Relaxed structures: ReWS4

Sheets with different numbers of (001) layers were taken from layered ReWS4, stacked as in the bulk. Indices refer to the conventional cell of the ordered crystal (Pm). On the hexagonal axes of the simpler crystal in which Re and W aren't told apart, (001) is of the type {0001}. Each sheet stands free in vacuum, and its atoms and in-plane lattice relaxed.

A sheet of ReWS4 (Pm), 1 layer, relaxed in PBE+D3(BJ) (VASP):
6
Lattice="3.1165 0 0 0 5.4962 0 0 0 16.2699" pbc="T T F"
S 0 3.658 6.485
S 1.558 0.929 6.624
W 1.558 2.859 8.135
Re 0 5.372 8.135
S 1.558 0.929 9.646
S 0 3.658 9.785

A sheet of ReWS4 (Pm), 2 layers, relaxed in PBE+D3(BJ) (VASP):
12
Lattice="3.126 0 0 0 5.473 0 0 0 22.2995" pbc="T T F"
S 0 3.647 6.484
S 1.563 0.925 6.612
W 1.563 2.843 8.127
Re 0 5.366 8.128
S 1.563 0.927 9.646
S 0 3.649 9.77
S 0 5.458 12.531
S 1.563 2.725 12.653
Re 0 1.698 14.177
W 1.563 4.646 14.168
S 1.563 2.731 15.688
S 0 5.451 15.812
